Crystal record: CsLi2CuO2 (I4/mmm)

CsLi2CuO2 was derived from KLi2CuO2 (I4mm; itself made from KNa2CuO2 by substitution) by replacing K by Cs.

The geometry is from PBEsol (VASP, 520 eV cutoff) under symmetry constraints. Values from the machine-learned potential MACE-MPA-0 follow a separate relaxation.

Computing times, on virtual CPUs of a shared server
Method | k-points | One run
PBEsol (VASP) | 10×10×10 | 1.7 min on 1 CPU
MACE-MPA-0 | n/a | under 1 s on 1 CPU
One run is the wall time to compute the 6-atom cell from scratch, at fixed geometry with those k-points, plus any analysis of its bands, orbitals and charges, which differs between methods.

A machine-learned potential finds that this structure, once disturbed, distorts and gains at least 178 meV per atom.

{"space_group": "I4/mmm (No. 139)", "abc_angstrom": [4.157, 4.157, 9.808], "angles": [90, 90, 90], "sites": [["Li", "4d", 0, 0.5, 0.25], ["O", "4e", 0, 0, 0.3141], ["Cs", "2a", 0, 0, 0], ["Cu", "2b", 0, 0, 0.5]]}

At 0 K, MACE-MPA-0 finds almost no stiffness against one strain.

Property | Method and value
Band gap (eV) | PBEsol gives 2.18
Formation energy (eV/atom) | PBEsol gives −1.252, MACE-MPA-0 gives −1.300
Volume per atom (Å³) | PBEsol gives 14.12, MACE-MPA-0 gives 14.51
Harmonic-mean electron mass (m_e) | PBEsol gives 0.500

In PBEsol the gap is indirect; the valence edge is mainly Cu d and O p; the conduction edge is mainly Cs d and Cu p.